Relaxed structures: BaSr2CaZr2Ti2O12

In BaSr2CaZr2Ti2O12, every Zr atom was replaced by Sn or Hf. Each began in the structure of BaSr2CaZr2Ti2O12, and the atoms and the lattice relaxed within its symmetry.

BaSr2CaZr2Ti2O12 (R3m), unstable to distortion according to a learned potential, relaxed in r2SCAN (VASP):
{"group": "R3m", "cell": {"a": 5.703, "c": 28.307}, "sites": [["Ba", "3a", 0, 0, 0.9982], ["Ca", "3a", 0, 0, 0.2296], ["O", "9b", 0.0048, 0.5024, 0.0036], ["O", "9b", 0.1667, 0.3335, 0.5812], ["O", "9b", 0.1673, 0.3346, 0.0834], ["O", "9b", 0.1752, 0.3504, 0.8303], ["Sr", "3a", 0, 0, 0.4905], ["Sr", "3a", 0, 0, 0.7461], ["Ti", "3a", 0, 0, 0.118], ["Ti", "3a", 0, 0, 0.3714], ["Zr", "3a", 0, 0, 0.6226], ["Zr", "3a", 0, 0, 0.8699]]}

BaSr2CaZr2Ti2O12 (R3m), unstable to distortion according to a learned potential, relaxed in PBEsol (VASP):
{"group": "R3m", "cell": {"a": 5.676, "c": 28.215}, "sites": [["Ba", "3a", 0, 0, 0.9978], ["Ca", "3a", 0, 0, 0.2284], ["O", "9b", 0.0034, 0.5017, 0.004], ["O", "9b", 0.1675, 0.335, 0.5816], ["O", "9b", 0.1676, 0.3351, 0.0835], ["O", "9b", 0.1756, 0.3512, 0.8304], ["Sr", "3a", 0, 0, 0.4899], ["Sr", "3a", 0, 0, 0.7457], ["Ti", "3a", 0, 0, 0.1175], ["Ti", "3a", 0, 0, 0.3713], ["Zr", "3a", 0, 0, 0.6226], ["Zr", "3a", 0, 0, 0.8698]]}

BaSr2CaSn2Ti2O12 (R3m), unstable to distortion according to a learned potential, relaxed in PBEsol (VASP):
{"group": "R3m", "cell": {"a": 5.632, "c": 27.83}, "sites": [["Ba", "3a", 0, 0, 0.0027], ["Ca", "3a", 0, 0, 0.7683], ["O", "9b", 0.0018, 0.5009, 0.2508], ["O", "9b", 0.0135, 0.5068, 0.5031], ["O", "9b", 0.168, 0.336, 0.3311], ["O", "9b", 0.1687, 0.3374, 0.0867], ["Sn", "3a", 0, 0, 0.129], ["Sn", "3a", 0, 0, 0.3763], ["Sr", "3a", 0, 0, 0.2523], ["Sr", "3a", 0, 0, 0.5056], ["Ti", "3a", 0, 0, 0.6279], ["Ti", "3a", 0, 0, 0.8813]]}

BaSr2CaHf2Ti2O12 (R3m), unstable to distortion according to a learned potential, relaxed in PBEsol (VASP):
{"group": "R3m", "cell": {"a": 5.653, "c": 28.009}, "sites": [["Ba", "3a", 0, 0, 0.0021], ["Ca", "3a", 0, 0, 0.7701], ["Hf", "3a", 0, 0, 0.1296], ["Hf", "3a", 0, 0, 0.3775], ["O", "9b", 0.0005, 0.5003, 0.7521], ["O", "9b", 0.002, 0.501, 0.2502], ["O", "9b", 0.0155, 0.5077, 0.5027], ["O", "9b", 0.168, 0.336, 0.3304], ["Sr", "3a", 0, 0, 0.2538], ["Sr", "3a", 0, 0, 0.509], ["Ti", "3a", 0, 0, 0.6289], ["Ti", "3a", 0, 0, 0.8818]]}
